Relaxed structures: Hf2Mo3Cr

One point defect at a time was put into Hf2Mo3Cr: Mo-on-Cr antisite; Mo vacancy; Cr-on-Mo antisite. The perfect cell has 24 atoms. Its lattice was held, and the atoms relaxed.

Hf2Mo3Cr (R-3m), relaxed in r2SCAN+rVV10:
{"group": "R-3m", "cell": {"a": 5.279, "c": 12.648}, "sites": [["Cr", "3a", 0, 0, 0], ["Hf", "6c", 0, 0, 0.3742], ["Mo", "9d", 0, 0.5, 0.5]]}

A neutral Mo-on-Cr antisite in Hf2Mo3Cr (R-3m), 24-atom cell, relaxed in r2SCAN:
{"group": "R-3m", "cell": {"a": 10.585, "c": 12.687}, "sites": [["Cr", "9e", 0, 0.5, 0], ["Hf", "6c", 0, 0, 0.3751], ["Hf", "18h", 0.0008, 0.5004, 0.374], ["Mo", "3a", 0, 0, 0], ["Mo", "18g", 0, 0.2493, 0.5], ["Mo", "18h", 0.0844, 0.1688, 0.17]]}

A neutral Mo-on-Cr antisite in Hf2Mo3Cr (R-3m), 24-atom cell, relaxed in PBEsol:
{"group": "R-3m", "cell": {"a": 10.5, "c": 12.618}, "sites": [["Cr", "9e", 0, 0.5, 0], ["Hf", "6c", 0, 0, 0.3751], ["Hf", "18h", 0.0009, 0.5004, 0.3741], ["Mo", "3a", 0, 0, 0], ["Mo", "18g", 0, 0.2493, 0.5], ["Mo", "18h", 0.0843, 0.1687, 0.17]]}

A neutral Mo-on-Cr antisite in Hf2Mo3Cr (R-3m), 24-atom cell, relaxed in r2SCAN+rVV10:
{"group": "R-3m", "cell": {"a": 10.559, "c": 12.648}, "sites": [["Cr", "9e", 0, 0.5, 0], ["Hf", "6c", 0, 0, 0.3751], ["Hf", "18h", 0.0008, 0.5004, 0.374], ["Mo", "3a", 0, 0, 0], ["Mo", "18g", 0, 0.2493, 0.5], ["Mo", "18h", 0.0844, 0.1688, 0.17]]}

A neutral Mo vacancy in Hf2Mo3Cr (R-3m), 24-atom cell, relaxed in r2SCAN:
{"group": "C2/m", "cell": {"a": 10.435, "b": 10.585, "c": 7.432, "beta": 91.16}, "sites": [["Cr", "4h", 0, 0.2476, 0.5], ["Cr", "4i", 0.2497, 0, 0.9982], ["Hf", "4i", 0.1264, 0.5, 0.3727], ["Hf", "4i", 0.1268, 0, 0.3823], ["Hf", "8j", 0.1289, 0.2544, 0.1288], ["Mo", "2b", 0, 0.5, 0], ["Mo", "4f", 0.25, 0.25, 0.5], ["Mo", "8j", 0.1203, 0.1186, 0.7639], ["Mo", "8j", 0.1251, 0.3724, 0.7497]]}

A neutral Mo vacancy in Hf2Mo3Cr (R-3m), 24-atom cell, relaxed in PBEsol:
{"group": "C2/m", "cell": {"a": 10.369, "b": 10.5, "c": 7.379, "beta": 91.03}, "sites": [["Cr", "4h", 0, 0.2473, 0.5], ["Cr", "4i", 0.2478, 0, 0.9988], ["Hf", "4i", 0.1267, 0.5, 0.3727], ["Hf", "4i", 0.1268, 0, 0.382], ["Hf", "8j", 0.1287, 0.2542, 0.1287], ["Mo", "2b", 0, 0.5, 0], ["Mo", "4f", 0.25, 0.25, 0.5], ["Mo", "8j", 0.1193, 0.1192, 0.7641], ["Mo", "8j", 0.1251, 0.3725, 0.75]]}

A neutral Mo vacancy in Hf2Mo3Cr (R-3m), 24-atom cell, relaxed in r2SCAN+rVV10:
{"group": "C2/m", "cell": {"a": 10.405, "b": 10.559, "c": 7.412, "beta": 91.2}, "sites": [["Cr", "4h", 0, 0.2475, 0.5], ["Cr", "4i", 0.249, 0, 0.9989], ["Hf", "4i", 0.1266, 0.5, 0.3725], ["Hf", "4i", 0.1268, 0, 0.3821], ["Hf", "8j", 0.129, 0.2543, 0.1287], ["Mo", "2b", 0, 0.5, 0], ["Mo", "4f", 0.25, 0.25, 0.5], ["Mo", "8j", 0.1197, 0.1187, 0.7643], ["Mo", "8j", 0.1251, 0.3725, 0.7497]]}

A neutral Cr-on-Mo antisite in Hf2Mo3Cr (R-3m), 24-atom cell, relaxed in r2SCAN:
{"group": "C2/m", "cell": {"a": 10.435, "b": 10.585, "c": 7.432, "beta": 91.16}, "sites": [["Cr", "2a", 0, 0, 0], ["Cr", "4h", 0, 0.2489, 0.5], ["Cr", "4i", 0.2452, 0, 0.0009], ["Hf", "4i", 0.1238, 0, 0.3728], ["Hf", "4i", 0.1248, 0.5, 0.3735], ["Hf", "8j", 0.1255, 0.2488, 0.1252], ["Mo", "2b", 0, 0.5, 0], ["Mo", "4f", 0.25, 0.25, 0.5], ["Mo", "8j", 0.1229, 0.1234, 0.7542], ["Mo", "8j", 0.1252, 0.3746, 0.7505]]}

A neutral Cr-on-Mo antisite in Hf2Mo3Cr (R-3m), 24-atom cell, relaxed in PBEsol:
{"group": "C2/m", "cell": {"a": 10.369, "b": 10.5, "c": 7.379, "beta": 91.03}, "sites": [["Cr", "2a", 0, 0, 0], ["Cr", "4h", 0, 0.2489, 0.5], ["Cr", "4i", 0.2454, 0, 0.0012], ["Hf", "4i", 0.1238, 0, 0.3728], ["Hf", "4i", 0.1249, 0.5, 0.3736], ["Hf", "8j", 0.1255, 0.2487, 0.1252], ["Mo", "2b", 0, 0.5, 0], ["Mo", "4f", 0.25, 0.25, 0.5], ["Mo", "8j", 0.1228, 0.1235, 0.7542], ["Mo", "8j", 0.1253, 0.3746, 0.7505]]}

A neutral Cr-on-Mo antisite in Hf2Mo3Cr (R-3m), 24-atom cell, relaxed in r2SCAN+rVV10:
{"group": "C2/m", "cell": {"a": 10.405, "b": 10.559, "c": 7.412, "beta": 91.2}, "sites": [["Cr", "2a", 0, 0, 0], ["Cr", "4h", 0, 0.2489, 0.5], ["Cr", "4i", 0.2452, 0, 0.001], ["Hf", "4i", 0.1238, 0, 0.3727], ["Hf", "4i", 0.1249, 0.5, 0.3734], ["Hf", "8j", 0.1255, 0.2488, 0.1252], ["Mo", "2b", 0, 0.5, 0], ["Mo", "4f", 0.25, 0.25, 0.5], ["Mo", "8j", 0.1228, 0.1235, 0.7543], ["Mo", "8j", 0.1252, 0.3746, 0.7505]]}
